Relaxed structures: CdGeAs2

Biaxial strain was applied to CdGeAs2 in the (001) plane. Positive strain is tensile. Indices refer to the conventional cell of the ordered crystal (I-42d). The atoms and the rest of the lattice relaxed, so that the only stress is the imposed one.

CdGeAs2 (I-42d), relaxed in rev-vdW-DF2 (VASP):
{"group": "I-42d", "cell": {"a": 6.02, "c": 11.419}, "sites": [["As", "8d", 0.2239, 0.75, 0.125], ["Cd", "4b", 0, 0, 0.5], ["Ge", "4a", 0, 0, 0]]}

CdGeAs2 (I-42d), relaxed in SCAN (VASP):
{"group": "I-42d", "cell": {"a": 5.967, "c": 11.308}, "sites": [["As", "8d", 0.223, 0.75, 0.125], ["Cd", "4b", 0, 0, 0.5], ["Ge", "4a", 0, 0, 0]]}

CdGeAs2 (I-42d), -0.75% biaxial strain in the (001) plane, relaxed in r2SCAN (VASP):
{"group": "I-42d", "cell": {"a": 5.94, "c": 11.406}, "sites": [["As", "8d", 0.2217, 0.75, 0.125], ["Cd", "4b", 0, 0, 0.5], ["Ge", "4a", 0, 0, 0]]}

CdGeAs2 (I-42d), -0.75% biaxial strain in the (001) plane, relaxed in PBEsol (GPAW):
{"group": "I-42d", "cell": {"a": 5.895, "c": 11.432}, "sites": [["As", "8d", 0.2262, 0.75, 0.125], ["Cd", "4b", 0, 0, 0.5], ["Ge", "4a", 0, 0, 0]]}

CdGeAs2 (I-42d), -0.75% biaxial strain in the (001) plane, relaxed in SCAN (VASP):
{"group": "I-42d", "cell": {"a": 5.922, "c": 11.408}, "sites": [["As", "8d", 0.2235, 0.75, 0.125], ["Cd", "4b", 0, 0, 0.5], ["Ge", "4a", 0, 0, 0]]}

CdGeAs2 (I-42d), -0.75% biaxial strain in the (001) plane, relaxed in LDA (CP2K):
{"group": "I-42d", "cell": {"a": 5.845, "c": 11.324}, "sites": [["As", "8d", 0.2245, 0.75, 0.125], ["Cd", "4b", 0, 0, 0.5], ["Ge", "4a", 0, 0, 0]]}

CdGeAs2 (I-42d), +0.75% biaxial strain in the (001) plane, relaxed in r2SCAN (VASP):
{"group": "I-42d", "cell": {"a": 6.029, "c": 11.204}, "sites": [["As", "8d", 0.2207, 0.75, 0.125], ["Cd", "4b", 0, 0, 0.5], ["Ge", "4a", 0, 0, 0]]}

CdGeAs2 (I-42d), +0.75% biaxial strain in the (001) plane, relaxed in PBEsol (GPAW):
{"group": "I-42d", "cell": {"a": 5.985, "c": 11.226}, "sites": [["As", "8d", 0.2253, 0.75, 0.125], ["Cd", "4b", 0, 0, 0.5], ["Ge", "4a", 0, 0, 0]]}

CdGeAs2 (I-42d), +0.75% biaxial strain in the (001) plane, relaxed in SCAN (VASP):
{"group": "I-42d", "cell": {"a": 6.012, "c": 11.212}, "sites": [["As", "8d", 0.2225, 0.75, 0.125], ["Cd", "4b", 0, 0, 0.5], ["Ge", "4a", 0, 0, 0]]}

CdGeAs2 (I-42d), +0.75% biaxial strain in the (001) plane, relaxed in LDA (CP2K):
{"group": "I-42d", "cell": {"a": 5.933, "c": 11.124}, "sites": [["As", "8d", 0.2237, 0.75, 0.125], ["Cd", "4b", 0, 0, 0.5], ["Ge", "4a", 0, 0, 0]]}

CdGeAs2 (I-42d), +1.5% biaxial strain in the (001) plane, relaxed in r2SCAN (VASP):
{"group": "I-42d", "cell": {"a": 6.074, "c": 11.103}, "sites": [["As", "8d", 0.2202, 0.75, 0.125], ["Cd", "4b", 0, 0, 0.5], ["Ge", "4a", 0, 0, 0]]}

CdGeAs2 (I-42d), +1.5% biaxial strain in the (001) plane, relaxed in PBEsol (GPAW):
{"group": "I-42d", "cell": {"a": 6.029, "c": 11.121}, "sites": [["As", "8d", 0.2248, 0.75, 0.125], ["Cd", "4b", 0, 0, 0.5], ["Ge", "4a", 0, 0, 0]]}

CdGeAs2 (I-42d), +1.5% biaxial strain in the (001) plane, relaxed in rev-vdW-DF2 (VASP):
{"group": "I-42d", "cell": {"a": 6.11, "c": 11.206}, "sites": [["As", "8d", 0.223, 0.75, 0.125], ["Cd", "4b", 0, 0, 0.5], ["Ge", "4a", 0, 0, 0]]}

CdGeAs2 (I-42d), +1.5% biaxial strain in the (001) plane, relaxed in SCAN (VASP):
{"group": "I-42d", "cell": {"a": 6.056, "c": 11.105}, "sites": [["As", "8d", 0.2221, 0.75, 0.125], ["Cd", "4b", 0, 0, 0.5], ["Ge", "4a", 0, 0, 0]]}

CdGeAs2 (I-42d), +1.5% biaxial strain in the (001) plane, relaxed in LDA (CP2K):
{"group": "I-42d", "cell": {"a": 5.977, "c": 11.022}, "sites": [["As", "8d", 0.2233, 0.75, 0.125], ["Cd", "4b", 0, 0, 0.5], ["Ge", "4a", 0, 0, 0]]}

CdGeAs2 (I-42d), +1.5% biaxial strain in the (001) plane, other dimensions held, relaxed in r2SCAN (VASP):
{"group": "I-42d", "cell": {"a": 6.074, "c": 11.306}, "sites": [["As", "8d", 0.2204, 0.75, 0.125], ["Cd", "4b", 0, 0, 0.5], ["Ge", "4a", 0, 0, 0]]}

CdGeAs2 (I-42d), +1.5% biaxial strain in the (001) plane, other dimensions held, relaxed in PBEsol (GPAW):
{"group": "I-42d", "cell": {"a": 6.029, "c": 11.33}, "sites": [["As", "8d", 0.225, 0.75, 0.125], ["Cd", "4b", 0, 0, 0.5], ["Ge", "4a", 0, 0, 0]]}

CdGeAs2 (I-42d), +1.5% biaxial strain in the (001) plane, other dimensions held, relaxed in SCAN (VASP):
{"group": "I-42d", "cell": {"a": 6.056, "c": 11.309}, "sites": [["As", "8d", 0.2221, 0.75, 0.125], ["Cd", "4b", 0, 0, 0.5], ["Ge", "4a", 0, 0, 0]]}

CdGeAs2 (I-42d), +1.5% biaxial strain in the (001) plane, other dimensions held, relaxed in LDA (CP2K):
{"group": "I-42d", "cell": {"a": 5.977, "c": 11.225}, "sites": [["As", "8d", 0.2236, 0.75, 0.125], ["Cd", "4b", 0, 0, 0.5], ["Ge", "4a", 0, 0, 0]]}
